Relaxed structures: SnGe11

One point defect at a time was put into SnGe11: Ge vacancy (site 2 of 11); Ge vacancy (site 4 of 11); Ge vacancy (site 5 of 11). The perfect cell has 24 atoms. Its lattice was held, and the atoms relaxed.

SnGe11 (Pm), relaxed in r2SCAN:
{"group": "Pm", "cell": {"a": 7.051, "b": 4.069, "c": 9.967, "beta": 90.01}, "sites": [["Ge", "1a", 0.0022, 0, 0.9956], ["Ge", "1a", 0.0033, 0, 0.2435], ["Ge", "1a", 0.3336, 0, 0.5843], ["Ge", "1a", 0.3338, 0, 0.3346], ["Ge", "1a", 0.6526, 0, 0.6766], ["Ge", "1a", 0.6636, 0, 0.923], ["Ge", "1b", 0.1696, 0.5, 0.916], ["Ge", "1b", 0.1794, 0.5, 0.6697], ["Ge", "1b", 0.4974, 0.5, 0.0039], ["Ge", "1b", 0.4976, 0.5, 0.2502], ["Ge", "1b", 0.8338, 0.5, 0.3199], ["Sn", "1b", 0.8329, 0.5, 0.5827]]}

SnGe11 (Pm), relaxed in PBEsol:
{"group": "Pm", "cell": {"a": 7.056, "b": 4.074, "c": 9.939, "beta": 90.03}, "sites": [["Ge", "1a", 0.0023, 0, 0.9952], ["Ge", "1a", 0.0035, 0, 0.2437], ["Ge", "1a", 0.3333, 0, 0.5841], ["Ge", "1a", 0.3338, 0, 0.3342], ["Ge", "1a", 0.6525, 0, 0.6768], ["Ge", "1a", 0.6637, 0, 0.9237], ["Ge", "1b", 0.1695, 0.5, 0.9164], ["Ge", "1b", 0.1795, 0.5, 0.6696], ["Ge", "1b", 0.4974, 0.5, 0.0038], ["Ge", "1b", 0.4975, 0.5, 0.2507], ["Ge", "1b", 0.8339, 0.5, 0.3193], ["Sn", "1b", 0.833, 0.5, 0.5826]]}

A neutral Ge vacancy (site 5 of 11) in SnGe11 (Pm), 24-atom cell, relaxed in r2SCAN:
23
Lattice="-7.0515 4.0688 0.0006 7.0515 4.0688 -0.0006 0.0008 -4.0688 -9.9669" pbc="T T T"
Ge -0.015 0 -9.926
Ge 0.007 4.069 -9.876
Ge -4.633 0 -9.176
Ge 2.376 0 -9.209
Ge -1.208 -2.019 -9.114
Ge -1.208 2.019 -9.114
Ge -4.521 0 -6.706
Ge 2.444 0 -6.744
Ge -1.339 1.954 -6.635
Ge 5.713 2.115 -6.635
Sn -5.913 2.013 -5.875
Sn 1.138 2.056 -5.875
Ge -2.335 4.069 -5.874
Ge -2.401 0 -5.477
Ge -2.353 4.069 -3.39
Ge 1.166 2.064 -3.25
Ge 1.166 6.074 -3.25
Ge -3.515 2.033 -2.562
Ge 3.537 2.036 -2.563
Ge 0.145 0 -2.37
Ge -0.043 4.069 -2.433
Ge -3.5 2.023 -0.093
Ge 3.552 2.046 -0.093

A neutral Ge vacancy (site 5 of 11) in SnGe11 (Pm), 24-atom cell, relaxed in PBEsol:
23
Lattice="-7.0561 4.0743 0.0018 7.0561 4.0743 -0.0018 0.0025 -4.0743 -9.9395" pbc="T T T"
Ge -0.014 0 -9.913
Ge -0.009 4.074 -9.854
Ge -4.626 0 -9.228
Ge 2.379 0 -9.184
Ge -1.212 -2.015 -9.076
Ge -1.212 2.015 -9.076
Ge -4.504 0 -6.729
Ge 2.449 0 -6.72
Ge -1.359 1.94 -6.59
Ge 5.697 2.135 -6.592
Sn -5.924 2.003 -5.821
Sn 1.132 2.071 -5.823
Ge -2.329 4.074 -5.816
Ge -2.43 0 -5.352
Ge -2.386 4.074 -3.334
Ge 1.197 2.047 -3.187
Ge 1.197 6.102 -3.187
Ge -3.424 1.886 -2.631
Ge 3.633 2.188 -2.633
Ge -0.042 4.074 -2.459
Ge -0.015 0 -2.41
Ge -3.49 2.003 -0.137
Ge 3.567 2.072 -0.138
